Computed properties of Hf3Ru3Ge2Si (P-62m)

The starting structure is a calculated one from the Open Quantum Materials Database.

Method
The geometry is from r2SCAN (our DFT code, 500 eV cutoff) under symmetry constraints. Values from the hybrid HSE06 (our DFT code), the machine-learned potential MACE-MPA-0 and the hybrid HISS (our DFT code) follow a separate relaxation.

Computing times, on virtual CPUs of a shared Intel Xeon server
Method | k-points | One run
r2SCAN (our DFT code) | 5×5×9 | 1.8 min on 1 CPU
r2SCAN (VASP) | 5×5×9 | not given
MVS (VASP) | 5×5×9 | not given
r2SCAN+SOC (our DFT code) | 5×5×9 | 3.4 min on 2 CPUs
HSE06 (our DFT code) | 5×5×9 | 3.4 min on 6 CPUs
HISS (our DFT code) | 5×5×9 | 4.2 min on 6 CPUs
MACE-MPA-0 | n/a | under 1 s on 1 CPU
One run is the wall time to compute the 9-atom cell from scratch, at fixed geometry with those k-points, plus any analysis of its bands, orbitals and charges, which differs between methods.

A machine-learned potential finds that this structure, once disturbed, distorts and gains at least 9 meV per atom. HSE06 tends to make a metal's bands too wide and its moments too large, so a GGA is often nearer to measurement. HISS tends to make a metal's bands too wide and its moments too large, so a GGA is often nearer to measurement. HISS is a doubly range-separated hybrid on PBE, with exact exchange only at middle range. The density of states is a broadened average over interpolated bands, and can be 20% or more from the value at the Fermi level itself.

Structure
The crystal is hexagonal, P-62m (No. 189), with a = 6.721 Å, c = 3.656 Å. Its sites are Si 1a (0, 0, 0); Ge 2d (1/3, 2/3, 1/2); Ru 3g (0, 0.2413, 1/2); Hf 3f (0, 0.5908, 0).

Properties
Method | Formation energy (eV/atom) | Volume per atom (Å³) | Bulk modulus (GPa) | Density of states within 0.4 eV of E_F (states/eV per atom)
r2SCAN | −0.900 | 15.89 | n/a | 0.40
HSE06 | −0.997 | 15.82 | n/a | 0.30
MACE-MPA-0 | −0.854 | 16.08 | 216 | n/a
HISS | n/a | 15.65 | n/a | 0.27

It has no band gap in r2SCAN, and the states at the Fermi level are mainly Hf d and Ru d. It has none in HSE06 or HISS either.

Stability
At 0 K, MACE-MPA-0 finds it unstable, with imaginary vibration in a supercell of 72 atoms (down to 84i cm⁻¹).